Relaxed structures: Ti2VPd9

One point defect at a time was put into Ti2VPd9: Pd vacancy (site 1 of 4); Pd vacancy (site 4 of 4). The perfect cell has 48 atoms. Its lattice was held, and the atoms relaxed.

Ti2VPd9 (P4/mmm), spin-polarized, relaxed in r2SCAN:
{"group": "P4/mmm", "cell": {"a": 3.891, "c": 11.681}, "sites": [["Pd", "1c", 0.5, 0.5, 0], ["Pd", "2e", 0, 0.5, 0.5], ["Pd", "2h", 0.5, 0.5, 0.3341], ["Pd", "4i", 0, 0.5, 0.1684], ["Ti", "2g", 0, 0, 0.3314], ["V", "1a", 0, 0, 0]]}

Ti2VPd9 (P4/mmm), spin-polarized, relaxed in PBEsol:
{"group": "P4/mmm", "cell": {"a": 3.858, "c": 11.585}, "sites": [["Pd", "1c", 0.5, 0.5, 0], ["Pd", "2e", 0, 0.5, 0.5], ["Pd", "2h", 0.5, 0.5, 0.3331], ["Pd", "4i", 0, 0.5, 0.1664], ["Ti", "2g", 0, 0, 0.3319], ["V", "1a", 0, 0, 0]]}

A neutral Pd vacancy (site 1 of 4) in Ti2VPd9 (P4/mmm), 48-atom cell, spin-polarized, relaxed in r2SCAN:
{"group": "I4/mmm", "cell": {"a": 7.782, "c": 23.362}, "sites": [["Pd", "2a", 0, 0, 0], ["Pd", "4c", 0, 0.5, 0], ["Pd", "4e", 0, 0, 0.167], ["Pd", "4e", 0, 0, 0.3342], ["Pd", "8g", 0, 0.5, 0.1667], ["Pd", "16n", 0, 0.2478, 0.4179], ["Pd", "16n", 0, 0.2499, 0.2501], ["Pd", "16n", 0, 0.2503, 0.0842], ["Ti", "16m", 0.25, 0.25, 0.3347], ["V", "8h", 0.2481, 0.2481, 0.5]]}

A neutral Pd vacancy (site 1 of 4) in Ti2VPd9 (P4/mmm), 48-atom cell, spin-polarized, relaxed in PBEsol:
{"group": "I4/mmm", "cell": {"a": 7.716, "c": 23.169}, "sites": [["Pd", "2a", 0, 0, 0], ["Pd", "4c", 0, 0.5, 0], ["Pd", "4e", 0, 0, 0.1666], ["Pd", "4e", 0, 0, 0.3349], ["Pd", "8g", 0, 0.5, 0.166], ["Pd", "16n", 0, 0.2471, 0.4196], ["Pd", "16n", 0, 0.25, 0.2502], ["Pd", "16n", 0, 0.2503, 0.0833], ["Ti", "16m", 0.25, 0.25, 0.1654], ["V", "8h", 0.2478, 0.2478, 0.5]]}

A neutral Pd vacancy (site 4 of 4) in Ti2VPd9 (P4/mmm), 48-atom cell, spin-polarized, relaxed in r2SCAN:
{"group": "Imm2", "cell": {"a": 7.782, "b": 7.782, "c": 23.362}, "sites": [["Pd", "2a", 0, 0, 0.1662], ["Pd", "2a", 0, 0, 0.3353], ["Pd", "2a", 0, 0, 0.4984], ["Pd", "2a", 0, 0, 0.6663], ["Pd", "2a", 0, 0, 0.8337], ["Pd", "2a", 0, 0, 0.9994], ["Pd", "2b", 0, 0.5, 0.1663], ["Pd", "2b", 0, 0.5, 0.5005], ["Pd", "2b", 0, 0.5, 0.6658], ["Pd", "2b", 0, 0.5, 0.8345], ["Pd", "2b", 0, 0.5, 0.9998], ["Pd", "4d", 0, 0.2488, 0.5829], ["Pd", "4d", 0, 0.2498, 0.9167], ["Pd", "4d", 0, 0.25, 0.0829], ["Pd", "4d", 0, 0.2505, 0.7503], ["Pd", "4d", 0, 0.2545, 0.2514], ["Pd", "4d", 0, 0.2597, 0.4158], ["Pd", "8e", 0.2466, 0.2566, 0.3343], ["Pd", "8e", 0.2496, 0.2498, 0.4995], ["Pd", "8e", 0.2498, 0.25, 0.1661], ["Ti", "4c", 0.2468, 0.5, 0.4146], ["Ti", "4c", 0.2487, 0.5, 0.9157], ["Ti", "4c", 0.2492, 0, 0.5844], ["Ti", "4c", 0.2496, 0, 0.0845], ["V", "4c", 0.2464, 0.5, 0.2511], ["V", "4c", 0.2498, 0, 0.2501]]}

A neutral Pd vacancy (site 4 of 4) in Ti2VPd9 (P4/mmm), 48-atom cell, spin-polarized, relaxed in PBEsol:
{"group": "Imm2", "cell": {"a": 7.716, "b": 7.716, "c": 23.169}, "sites": [["Pd", "2a", 0, 0, 0.168], ["Pd", "2a", 0, 0, 0.3334], ["Pd", "2a", 0, 0, 0.499], ["Pd", "2a", 0, 0, 0.6676], ["Pd", "2a", 0, 0, 0.8327], ["Pd", "2a", 0, 0, 0.9992], ["Pd", "2b", 0, 0.5, 0.1667], ["Pd", "2b", 0, 0.5, 0.4999], ["Pd", "2b", 0, 0.5, 0.6669], ["Pd", "2b", 0, 0.5, 0.8335], ["Pd", "2b", 0, 0.5, 0.9999], ["Pd", "4d", 0, 0.2491, 0.0835], ["Pd", "4d", 0, 0.2494, 0.5834], ["Pd", "4d", 0, 0.2498, 0.9162], ["Pd", "4d", 0, 0.2504, 0.7503], ["Pd", "4d", 0, 0.2565, 0.4154], ["Pd", "4d", 0, 0.2586, 0.2517], ["Pd", "8e", 0.2474, 0.2562, 0.3333], ["Pd", "8e", 0.2497, 0.25, 0.4996], ["Pd", "8e", 0.2498, 0.2502, 0.1672], ["Ti", "4c", 0.2454, 0.5, 0.4144], ["Ti", "4c", 0.2488, 0.5, 0.9157], ["Ti", "4c", 0.2493, 0, 0.0842], ["Ti", "4c", 0.2495, 0, 0.5839], ["V", "4c", 0.2462, 0.5, 0.2511], ["V", "4c", 0.2497, 0, 0.2501]]}
